Zr2Cu3Al (Fmmm)

Zr2Cu3Al was derived from Zr2Zn3Ga (Fmmm) by replacing Zn by Cu, then replacing Ga by Al.

VASP relaxed the cell in r2SCAN, with PBE PAW potentials (Al, Cu, Zr_sv), a 500 eV cutoff, Gaussian smearing of 0.1 eV. A copy was also relaxed with PBEsol (Quantum ESPRESSO) and the machine-learned potential PET-OMat-S.

Computing times, on virtual CPUs of a shared Intel Xeon server
Method | k-points | One run
r2SCAN (VASP) | 7×7×7 | not given
r2SCAN (GPAW) | 7×7×7 | 13 min on 8 CPUs
PBEsol (Quantum ESPRESSO) | 7×7×7 | not given
r2SCAN-L (VASP) | 7×7×7 | not given
PET-OMat-S | n/a | under 1 s on 1 CPU
One run is the wall time to compute the 12-atom cell from scratch, at fixed geometry with those k-points, plus any analysis of its bands, orbitals and charges, which differs between methods.

The density of states is a broadened average over interpolated bands, and can be 20% or more from the value at the Fermi level itself.

{"space_group": "Fmmm (No. 69)", "abc_angstrom": [5.712, 8.755, 15.137], "angles": [90, 90, 90], "sites": [["Cu", "8i", 0, 0, 0.1669], ["Cu", "16m", 0, 0.2511, 0.0833], ["Al", "8i", 0, 0, 0.3339], ["Zr", "8f", 0.25, 0.25, 0.25], ["Zr", "8g", 0.2413, 0, 0]]}

Property | r2SCAN | PBEsol | PET-OMat-S
Formation energy (eV/atom) | −0.246 | −0.262 | −0.252
Volume per atom (Å³) | 15.77 | 15.31 | 16.02
Density of states within 0.4 eV of E_F (states/eV per atom) | 0.57 | 0.55 | n/a

It has no band gap in r2SCAN, and the states at the Fermi level are mainly Zr d and Cu d.

At 0 K, PET-OMat-S finds a vibration that is very soft or unstable.